Relaxed structures: Ba3Rh

Films of Ba3Rh were cut with (100) or (110) faces. Each has the bulk's composition, and bare surfaces. The in-plane lattice was held at the bulk's, and all atoms relaxed.

Ba3Rh (Cmcm), relaxed in r2SCAN:
{"group": "Cmcm", "cell": {"a": 4.309, "b": 14.901, "c": 10.947}, "sites": [["Ba", "4c", 0, 0.1041, 0.75], ["Ba", "8f", 0, 0.3495, 0.5803], ["Rh", "4c", 0, 0.2562, 0.25]]}

Ba3Rh (Cmcm), relaxed in PBEsol:
{"group": "Cmcm", "cell": {"a": 4.25, "b": 14.374, "c": 10.497}, "sites": [["Ba", "4c", 0, 0.0962, 0.75], ["Ba", "8f", 0, 0.349, 0.5768], ["Rh", "4c", 0, 0.2595, 0.25]]}

The (100) surface of Ba3Rh (Cmcm), 10.6 Å film, relaxed in r2SCAN:
40
Lattice="14.8975 0 0 0 10.9483 0 0 0 21.5001" pbc="T T F"
Ba 2.361 0.178 5.744
Ba 2.361 5.296 5.744
Ba 12.537 5.652 5.744
Ba 12.537 10.771 5.744
Ba 9.038 2.737 6.644
Ba 5.86 8.211 6.644
Rh 3.154 2.737 6.888
Rh 11.743 8.211 6.888
Rh 10.89 2.737 8.449
Rh 4.008 8.211 8.449
Ba 5.021 0.896 8.644
Ba 0.997 2.737 8.644
Ba 5.021 4.578 8.644
Ba 9.876 6.37 8.644
Ba 13.9 8.211 8.644
Ba 9.876 10.052 8.644
Ba 12.608 0.834 10.75
Rh 3.478 2.737 10.75
Ba 8.895 2.737 10.75
Ba 12.608 4.64 10.75
Ba 2.289 6.308 10.75
Ba 6.002 8.211 10.75
Rh 11.42 8.211 10.75
Ba 2.289 10.114 10.75
Ba 5.021 0.896 12.856
Ba 0.997 2.737 12.856
Ba 5.021 4.578 12.856
Ba 9.876 6.37 12.856
Ba 13.9 8.211 12.856
Ba 9.876 10.052 12.856
Rh 10.89 2.737 13.051
Rh 4.008 8.211 13.051
Rh 3.154 2.737 14.612
Rh 11.743 8.211 14.612
Ba 9.038 2.737 14.856
Ba 5.86 8.211 14.856
Ba 2.361 0.178 15.756
Ba 2.361 5.296 15.756
Ba 12.537 5.652 15.756
Ba 12.537 10.771 15.756

The (100) surface of Ba3Rh (Cmcm), 10.6 Å film, relaxed in PBEsol:
40
Lattice="14.3737 0 0 0 10.4971 0 0 0 21.5001" pbc="T T F"
Ba 12.028 0.262 6.223
Ba 12.028 4.986 6.223
Ba 2.346 5.511 6.223
Ba 2.346 10.235 6.223
Ba 8.473 2.624 6.586
Ba 5.901 7.873 6.586
Rh 3.159 2.624 7.077
Rh 11.215 7.873 7.077
Rh 10.574 2.624 8.34
Rh 3.799 7.873 8.34
Ba 4.963 0.845 8.716
Ba 1.009 2.624 8.697
Ba 4.963 4.404 8.716
Ba 9.41 6.093 8.716
Ba 13.365 7.873 8.697
Ba 9.41 9.652 8.716
Ba 12.184 0.771 10.75
Rh 3.374 2.624 10.75
Ba 8.613 2.624 10.75
Ba 12.184 4.478 10.75
Ba 2.19 6.019 10.75
Ba 5.761 7.873 10.75
Rh 11 7.873 10.75
Ba 2.19 9.726 10.75
Ba 4.963 0.845 12.784
Ba 1.009 2.624 12.803
Ba 4.963 4.404 12.784
Ba 9.41 6.093 12.784
Ba 13.365 7.873 12.803
Ba 9.41 9.652 12.784
Rh 10.574 2.624 13.16
Rh 3.799 7.873 13.16
Rh 3.159 2.624 14.423
Rh 11.215 7.873 14.423
Ba 8.473 2.624 14.914
Ba 5.901 7.873 14.914
Ba 12.028 0.262 15.277
Ba 12.028 4.986 15.277
Ba 2.346 5.511 15.277
Ba 2.346 10.235 15.277

The (110) surface of Ba3Rh (Cmcm), 12.2 Å film, relaxed in r2SCAN:
24
Lattice="10.9483 0 0 0 7.7539 0 0 0 23.9962" pbc="T T F"
Ba 5.926 6.004 6.269
Ba 10.496 6.004 6.269
Ba 8.211 2.515 7.325
Rh 2.737 5.298 7.392
Rh 8.211 4.997 8.337
Ba 2.737 7.743 8.468
Ba 0.913 4.038 9.371
Ba 4.561 4.038 9.371
Ba 6.354 7.403 10.5
Ba 10.069 7.403 10.5
Rh 2.737 6.21 11.296
Ba 8.211 3.863 11.363
Ba 2.737 1.124 12.634
Rh 8.211 6.531 12.7
Ba 0.88 5.337 13.496
Ba 4.595 5.337 13.496
Ba 6.387 0.949 14.625
Ba 10.036 0.949 14.625
Ba 8.211 4.998 15.528
Rh 2.737 7.744 15.659
Rh 8.211 7.443 16.604
Ba 2.737 2.472 16.671
Ba 0.452 6.737 17.727
Ba 5.022 6.737 17.727

The (110) surface of Ba3Rh (Cmcm), 12.2 Å film, relaxed in PBEsol:
24
Lattice="10.4971 0 0 0 7.4945 0 0 0 23.9962" pbc="T T F"
Ba 5.61 5.675 6.363
Ba 10.136 5.675 6.363
Rh 2.624 5.093 7.449
Ba 7.873 2.281 7.45
Ba 2.624 0.098 8.447
Rh 7.873 4.786 8.491
Ba 0.838 3.875 9.478
Ba 4.411 3.875 9.478
Ba 6.054 7.125 10.511
Ba 9.692 7.125 10.511
Rh 2.624 6.056 11.197
Ba 7.873 3.648 11.427
Ba 2.624 1.172 12.569
Rh 7.873 6.258 12.799
Ba 0.805 5.19 13.486
Ba 4.443 5.19 13.486
Ba 6.086 0.945 14.518
Ba 9.659 0.945 14.518
Rh 2.624 0.034 15.505
Ba 7.873 4.722 15.549
Ba 2.624 2.539 16.546
Rh 7.873 7.222 16.547
Ba 0.361 6.639 17.634
Ba 4.887 6.639 17.634
